Orthorhombic Ag2Pt2Ga from first principles

Ag2Pt2Ga was modelled from Mg2Pt2Ga (Immm) by replacing Mg by Ag.

The geometry is from r2SCAN (VASP, 520 eV cutoff) under symmetry constraints. Values from PBEsol (VASP) and the machine-learned potential PET-MAD-S 1.6 follow a separate relaxation.

Computing times, on virtual CPUs of a shared Intel Xeon server
Method | k-points | One run
r2SCAN (VASP) | 11×11×11 | 5.4 min on 2 CPUs
PBEsol (VASP) | 11×11×11 | 4.6 min on 1 CPU
mBEEF (VASP) | 11×11×11 | 6.1 min on 2 CPUs
PET-MAD-S 1.6 | n/a | under 1 s on 1 CPU
One run is the wall time to compute the 5-atom cell from scratch, at fixed geometry with those k-points, plus any analysis of its bands, orbitals and charges, which differs between methods.

The density of states is a broadened average over interpolated bands, and can be 20% or more from the value at the Fermi level itself.

The crystal is orthorhombic (Immm). Its primitive cell in JSON:
{"lattice_angstrom": [[-1.9396, 2.8254, 3.9819], [1.9396, -2.8254, 3.9819], [1.9396, 2.8254, -3.9819]], "species": ["Ag", "Ag", "Ga", "Pt", "Pt"], "fractional": [[0.3016, 0.3016, 0.0], [0.6984, 0.6984, 0.0], [0.0, 0.5, 0.5], [0.2643, 0.0, 0.2643], [0.7357, 0.0, 0.7357]]}

Formation energy (eV/atom): r2SCAN gives −0.244, PBEsol gives −0.176, PET-MAD-S 1.6 gives −0.205
Volume per atom (Å³): r2SCAN gives 17.46, PBEsol gives 16.94, PET-MAD-S 1.6 gives 17.61
Bulk modulus (GPa): PET-MAD-S 1.6 gives 117
Density of states at E_F (states/eV per atom): r2SCAN gives 0.22, PBEsol gives 0.24

It has no band gap in r2SCAN.

At 0 K, PET-MAD-S 1.6 finds no imaginary vibration in a supercell of 40 atoms.